Mg4SbAs7 (P1)

Mg4SbAs7 was derived from MgP2 (Pna21) by replacing P by Sb, then replacing 87.5% of the Sb by As in an ordered pattern.

How was it computed?
Structure relaxed by r2SCAN in our DFT code. Also run on that structure: the hybrid HSE06 (VASP). Relaxed separately: PBEsol (our DFT code).

Computing times, on virtual CPUs of a shared AMD EPYC server
Method | k-points | One run
r2SCAN (our DFT code) | 2×4×4 | 88 s on 1 CPU
PBEsol (our DFT code) | 2×4×4 | 51 s on 1 CPU
MS2 (VASP) | 2×4×4 | not given
RS-DDH (our DFT code) | 1×2×2 | 51 s on 1 CPU
HSE06 (VASP) | 1×2×2 | not given
One run is the wall time to compute the 12-atom cell from scratch, at fixed geometry with those k-points, plus any analysis of its bands, orbitals and charges, which differs between methods. One run of RS-DDH (our DFT code) leaves out the run for its permittivity.

Spin-orbit coupling is left out of the properties listed below, though the crystal holds Sb.

Where are the atoms?
The crystal is triclinic (P1). Its primitive cell in POSCAR format:
Mg4SbAs7
1.0
10.3253 0.0039 -0.0301
0.0021 5.6946 0.004
-0.0167 0.004 5.6875
Mg As Sb
4 7 1
Direct
0.1448 0.8923 0.9991
0.8558 0.1042 0.4989
0.3421 0.3728 0.5051
0.6567 0.6041 0.9875
0.0037 0.2562 0.8488
0.996 0.7372 0.3482
0.5018 0.2556 0.8484
0.1284 0.5608 0.6664
0.8719 0.4307 0.1623
0.3637 0.0763 0.1509
0.6377 0.9568 0.6835
0.4975 0.7532 0.3559

What does the calculation predict?
Property | Method and value
Band gap (eV) | r2SCAN gives 1.20, HSE06 gives 1.56, PBEsol gives 0.88
Formation energy (eV/atom) | r2SCAN gives −0.366, PBEsol gives −0.211
Volume per atom (Å³) | r2SCAN gives 27.87, PBEsol gives 27.65
Mean static permittivity | r2SCAN gives 9.8
Bulk modulus (GPa) | PBEsol gives 43

In r2SCAN the gap is indirect; the valence edge is mainly Sb p and As p.

What is known of its stability?
At 0 K, r2SCAN finds no imaginary vibration at the zone centre. Its r2SCAN energy of mixing from MgSb2 and MgAs2 in the Pna21 structure is +10 meV/atom.